Relaxed structures: InGa2Se2S

Sheets with different numbers of layers were taken from layered InGa2Se2S, stacked as in the bulk. Each sheet stands free in vacuum, and its atoms and in-plane lattice relaxed.

A sheet of InGa2Se2S (Cm), 1 layer, relaxed in PBE+D3(BJ) (VASP):
12
Lattice="10.0433 -0.0044 0 -0.7154 3.727 0 0 0 18.2077" pbc="T T F"
Se 8.719 1.674 6.495
S 4.872 2.867 6.494
Se 2.184 0.419 6.646
In 6.39 1.226 7.669
Ga 0.011 0.002 7.758
Ga 2.939 2.496 7.772
Ga 0.05 0.01 10.218
Ga 2.879 2.485 10.239
In 6.416 1.231 10.43
S 2.155 0.414 11.174
Se 8.798 1.689 11.511
Se 4.814 2.856 11.744

A sheet of InGa2Se2S (Cm), 2 layers, relaxed in PBE+D3(BJ) (VASP):
24
Lattice="10.058 -0.0032 0 -0.716 3.7301 0 0 0 26.2215" pbc="T T F"
Se 8.736 1.677 6.482
S 4.865 2.868 6.482
Se 2.185 0.419 6.636
In 6.398 1.228 7.639
Ga 0.011 0.002 7.748
Ga 2.933 2.497 7.768
Ga 0.056 0.011 10.208
Ga 2.87 2.485 10.237
In 6.433 1.235 10.393
S 2.153 0.413 11.183
Se 8.807 1.69 11.484
Se 4.833 2.861 11.697
S 4.075 0.782 14.546
Se 7.223 3.32 14.529
Se 0.689 2.066 14.665
In 4.889 2.872 15.699
Ga 2.139 0.411 15.81
Ga 8.576 1.646 15.779
Ga 8.603 1.651 18.24
Ga 2.082 0.4 18.275
In 4.913 2.877 18.457
S 0.644 2.057 19.21
Se 7.302 3.335 19.527
Se 4.027 0.773 19.77
